Crystal record: Li2TaOF5 (P31)

Li2TaOF5 was built from Li2NbOF5 (P31) by replacing Nb by Ta.

Structure relaxed by PBE in the program Quantum ESPRESSO. Also run on that structure: the hybrid HSE06@PBE (GPAW) and r2SCAN (VASP). Relaxed separately: the machine-learned potential SevenNet-l3i5+D3(BJ).

Computing times, on virtual CPUs of a shared server
Method | k-points | One run
PBE (Quantum ESPRESSO) | 5×5×2 | 2.9 min on 8 CPUs
r2SCAN (VASP) | 5×5×2 | not given
HSE06@PBE (GPAW) | 3×3×1 | not given
SevenNet-l3i5+D3(BJ) | n/a | 2.4 s on 1 CPU
One run is the wall time to compute the 27-atom cell from scratch, at fixed geometry with those k-points, plus any analysis of its bands, orbitals and charges, which differs between methods.

data_Li2TaOF5
_symmetry_space_group_name_H-M 'P31'
_symmetry_Int_Tables_number 144
_cell_length_a 5.042
_cell_length_b 5.042
_cell_length_c 13.872
_cell_angle_alpha 90
_cell_angle_beta 90
_cell_angle_gamma 120
loop_
_atom_site_label
_atom_site_fract_x
_atom_site_fract_y
_atom_site_fract_z
Li1 0.0528 0.0252 0.168
Li2 0.3561 0.6801 0.1672
O1 0.3719 0.0186 0.0839
F1 0.6778 0.0349 0.2517
F2 0.3364 0.3226 0.583
F3 0.366 0.3572 0.2475
F4 0.0012 0.3369 0.0808
F5 0.3457 0.0326 0.4109
Ta1 0.6505 0.3012 0.0069

Li has 5 F at 1.97 to 2.24 and 1 O at 2.00 to 2.03 Å; Ta has 5 F at 1.96 to 2.13 and 1 O at 1.77 Å.

At 0 K, SevenNet-l3i5+D3(BJ) finds no imaginary vibration at the zone centre.

Property | Method and value
Band gap (eV) | PBE gives 4.74, HSE06@PBE gives 6.80, r2SCAN gives 5.15
Formation energy (eV/atom) | PBE gives −3.113, SevenNet-l3i5+D3(BJ) gives −3.126
Volume per atom (Å³) | PBE gives 11.31, SevenNet-l3i5+D3(BJ) gives 10.99
Bulk modulus (GPa) | SevenNet-l3i5+D3(BJ) gives 56
Harmonic-mean hole mass (m_e) | PBE gives 3.33

In PBE the gap is indirect; the valence edge is mainly O p and F p; the conduction edge is mainly Ta d.